Relaxed structures: Ag

Films of Ag with (111) faces were cut to different thicknesses. Each has the bulk's composition, and bare surfaces. The in-plane lattice was held at the bulk's, and all atoms relaxed.

Ag (Fm-3m), relaxed in PBE+D3(BJ) (CP2K):
{"group": "Fm-3m", "cell": {"a": 4.089}, "sites": [["Ag", "4a", 0, 0, 0]]}

The (111) surface of Ag (Fm-3m), 4.8 Å film, relaxed in PBE (VASP):
2
Lattice="2.9326 0 0 -1.4663 2.5397 0 0 0 15.3957" pbc="T T F"
Ag 0 1.693 6.485
Ag 1.466 0.847 8.91

The (111) surface of Ag (Fm-3m), 4.8 Å film, relaxed in PBE+D3(BJ) (CP2K):
2
Lattice="2.891 0 0 -1.4455 2.5037 0 0 0 15.3957" pbc="T T F"
Ag 0 1.669 6.472
Ag 1.445 0.835 8.924

The (111) surface of Ag (Fm-3m), 7.2 Å film, relaxed in PBE (VASP):
3
Lattice="2.9326 0 0 -1.4663 2.5397 0 0 0 17.7913" pbc="T T F"
Ag 0 1.693 6.521
Ag 1.466 0.847 8.896
Ag 0 0 11.271

The (111) surface of Ag (Fm-3m), 7.2 Å film, relaxed in PBE+D3(BJ) (CP2K):
3
Lattice="2.891 0 0 -1.4455 2.5037 0 0 0 17.7913" pbc="T T F"
Ag 0 1.669 6.518
Ag 1.445 0.835 8.896
Ag 0 0 11.274

The (111) surface of Ag (Fm-3m), 9.6 Å film, relaxed in PBE (VASP):
4
Lattice="2.9326 0 0 -1.4663 2.5397 0 0 0 20.187" pbc="T T F"
Ag 0 1.693 6.536
Ag 1.466 0.847 8.914
Ag 0 0 11.273
Ag 0 1.693 13.651

The (111) surface of Ag (Fm-3m), 9.6 Å film, relaxed in PBE+D3(BJ) (CP2K):
4
Lattice="2.891 0 0 -1.4455 2.5037 0 0 0 20.187" pbc="T T F"
Ag 0 1.669 6.551
Ag 1.445 0.835 8.924
Ag 0 0 11.263
Ag 0 1.669 13.636

The (111) surface of Ag (Fm-3m), 12.0 Å film, relaxed in PBE (VASP):
5
Lattice="2.9326 0 0 -1.4663 2.5397 0 0 0 22.5826" pbc="T T F"
Ag 0 1.693 6.544
Ag 1.466 0.847 8.923
Ag 0 0 11.291
Ag 0 1.693 13.66
Ag 1.466 0.847 16.038

The (111) surface of Ag (Fm-3m), 12.0 Å film, relaxed in PBE+D3(BJ) (CP2K):
5
Lattice="2.891 0 0 -1.4455 2.5037 0 0 0 22.5826" pbc="T T F"
Ag 0 1.669 6.569
Ag 1.445 0.835 8.945
Ag 0 0 11.291
Ag 0 1.669 13.637
Ag 1.445 0.835 16.014
